Relaxed structures: NbVW2Ge4Si4

Shear strain was applied to NbVW2Ge4Si4 between [010] and [100]. The strain is the decrease of the right angle between them, in hundredths of a radian. Indices refer to the conventional cell of the ordered crystal (Pmmm). Only the atoms relaxed in the strained cells.

NbVW2Ge4Si4 (Pmmm), relaxed in PBE (VASP):
{"group": "Pmmm", "cell": {"a": 4.641, "b": 4.652, "c": 8.136}, "sites": [["Ge", "2q", 0, 0, 0.3361], ["Ge", "2s", 0.5, 0, 0.1726], ["Nb", "1a", 0, 0, 0], ["Si", "2r", 0, 0.5, 0.1636], ["Si", "2t", 0.5, 0.5, 0.3421], ["V", "1d", 0.5, 0, 0.5], ["W", "1f", 0.5, 0.5, 0], ["W", "1g", 0, 0.5, 0.5]]}

NbVW2Ge4Si4 (Pmmm), +2.25% shear strain between [010] and [100], relaxed in PBE (VASP):
{"group": "P2/m", "cell": {"a": 4.641, "b": 8.136, "c": 4.652, "beta": 91.29}, "sites": [["Ge", "2i", 0, 0.3362, 0], ["Ge", "2j", 0.5, 0.1725, 0], ["Nb", "1a", 0, 0, 0], ["Si", "2k", 0, 0.1635, 0.5], ["Si", "2l", 0.5, 0.3422, 0.5], ["V", "1e", 0.5, 0.5, 0], ["W", "1f", 0, 0.5, 0.5], ["W", "1g", 0.5, 0, 0.5]]}

NbVW2Ge4Si4 (Pmmm), +4.5% shear strain between [010] and [100], relaxed in PBE (VASP):
{"group": "P2/m", "cell": {"a": 4.642, "b": 8.136, "c": 4.653, "beta": 92.58}, "sites": [["Ge", "2i", 0, 0.3365, 0], ["Ge", "2j", 0.5, 0.1723, 0], ["Nb", "1a", 0, 0, 0], ["Si", "2k", 0, 0.1632, 0.5], ["Si", "2l", 0.5, 0.3425, 0.5], ["V", "1e", 0.5, 0.5, 0], ["W", "1f", 0, 0.5, 0.5], ["W", "1g", 0.5, 0, 0.5]]}

NbVW2Ge4Si4 (Pmmm), +6.75% shear strain between [010] and [100], relaxed in PBE (VASP):
{"group": "P2/m", "cell": {"a": 4.643, "b": 8.136, "c": 4.655, "beta": 93.87}, "sites": [["Ge", "2i", 0, 0.3366, 0], ["Ge", "2j", 0.5, 0.172, 0], ["Nb", "1a", 0, 0, 0], ["Si", "2k", 0, 0.163, 0.5], ["Si", "2l", 0.5, 0.3427, 0.5], ["V", "1e", 0.5, 0.5, 0], ["W", "1f", 0, 0.5, 0.5], ["W", "1g", 0.5, 0, 0.5]]}
